Computed properties of Hf2RhAu3 (P4mm)

The starting structure is a calculated one from the Open Quantum Materials Database.

The geometry is from r2SCAN (our DFT code, 500 eV cutoff) under symmetry constraints. Single-point runs followed with the hybrid HSE06 (our DFT code). Values from PBEsol (our DFT code) and the machine-learned potential PET-OMat-S follow a separate relaxation.

Computing times, on virtual CPUs of a shared AMD EPYC server
Method | k-points | One run
r2SCAN (our DFT code) | 10×10×4 | 80 s on 1 CPU
r2SCAN (VASP) | 10×10×4 | not given
PBEsol (our DFT code) | 10×10×4 | 61 s on 1 CPU
r2SCAN+SOC (our DFT code) | 10×10×4 | 2.2 min on 2 CPUs
TM (VASP) | 10×10×4 | not given
HSE06 (our DFT code) | 10×10×4 | 55 s on 8 CPUs
HISS (our DFT code) | 10×10×4 | 64 s on 8 CPUs
PET-OMat-S | n/a | under 1 s on 1 CPU
PBEsol+DMFT (w2dynamics) | 10×10×4 | not given
One run is the wall time to compute the 6-atom cell from scratch, at fixed geometry with those k-points, plus any analysis of its bands, orbitals and charges, which differs between methods. DMFT's k-points and times are for primitive cells, which can have fewer atoms, and one run covers its bands and all the iterations of its loop.

HSE06 tends to make a metal's bands too wide and its moments too large, so a GGA is often nearer to measurement. The density of states is a broadened average over interpolated bands, and can be 20% or more from the value at the Fermi level itself.

The crystal is tetragonal (P4mm). Its primitive cell in POSCAR format:
Hf2RhAu3
1.0
3.5054 0 0
0 -3.5054 0
0 0 -8.6764
Rh Hf Au
1 2 3
Direct
0 0 0.6688
0 0 0.0001
0.5 0.5 0.5188
0 0 0.3423
0.5 0.5 0.8413
0.5 0.5 0.1708

Property | Method and value
Formation energy (eV/atom) | r2SCAN gives −0.714, PBEsol gives −0.695, PET-OMat-S gives −0.697
Volume per atom (Å³) | r2SCAN gives 17.77, PBEsol gives 17.42, PET-OMat-S gives 18.05
Bulk modulus (GPa) | PBEsol gives 186, PET-OMat-S gives 163
Density of states at E_F (states/eV per atom) | r2SCAN gives 0.42, HSE06 gives 0.33, PBEsol gives 0.46
Highest phonon at Γ (cm⁻¹) | PBEsol gives 171, PET-OMat-S gives 166

It has no band gap in r2SCAN. It has none in HSE06 or HISS either. Dynamical mean-field theory (PBEsol+DMFT in w2dynamics; U = 4.5 eV and J = 0.67 eV on Rh d) describes the paramagnet at 600 K. Such results depend on U and J. The paramagnet is a Fermi liquid. It has a mass enhancement of 1.0 and no large unscreened d moment.

At 0 K, PET-OMat-S finds no imaginary vibration in a supercell of 24 atoms.